BaSrZr2O6 (R3m)

This crystal was built from BaSrTi2O6 (R3m; itself made from BaTiO3 by substitution) by replacing Ti by Zr.

We optimised the atoms and lattice with plane-wave PBEsol in Quantum ESPRESSO, keeping the symmetry. For comparison we relaxed it with the machine-learned potential SevenNet-l3i5 and r2SCAN (our DFT code).

Computing times, on virtual CPUs of a shared Intel Xeon (Granite Rapids) server
Method | k-points | One run
PBEsol (Quantum ESPRESSO) | 6×6×6 | 2.5 min on 2 CPUs
r2SCAN (our DFT code) | 6×6×6 | not given
SevenNet-l3i5 | n/a | under 1 s on 1 CPU
One run is the wall time to compute the 10-atom cell from scratch, at fixed geometry with those k-points, plus any analysis of its bands, orbitals and charges, which differs between methods.

A machine-learned potential finds that this structure, once disturbed, distorts and gains at least 14 meV per atom.

Property | Method and value
Band gap (eV) | PBEsol gives 3.29, r2SCAN gives 3.83
Formation energy (eV/atom) | PBEsol gives −3.369, SevenNet-l3i5 gives −3.210, r2SCAN gives −3.570
Volume per atom (Å³) | PBEsol gives 14.41, SevenNet-l3i5 gives 15.15, r2SCAN gives 14.59
Harmonic-mean electron mass (m_e) | r2SCAN gives 0.530

In PBEsol the gap is direct; the valence edge is mainly O p; the conduction edge is mainly Zr d.

A sample of this composition has been made, with a cell that fits Imma (Rout, 2006).

At 0 K, PBEsol finds it unstable, with imaginary vibration at the zone centre (down to 140i cm⁻¹).

{"space_group": "R3m (No. 160, hexagonal axes)", "abc_angstrom": [5.878, 5.878, 14.454], "angles": [90, 90, 120], "sites": [["O", "9b", 0.0026, 0.5013, 0.0051], ["O", "9b", 0.341, 0.1705, 0.1743], ["Zr", "3a", 0, 0, 0.7508], ["Zr", "3a", 0, 0, 0.2512], ["Sr", "3a", 0, 0, 0.9891], ["Ba", "3a", 0, 0, 0.4996]]}

Sr has 3 O at 2.71 Å; Zr has 6 O at 2.06 to 2.11 Å.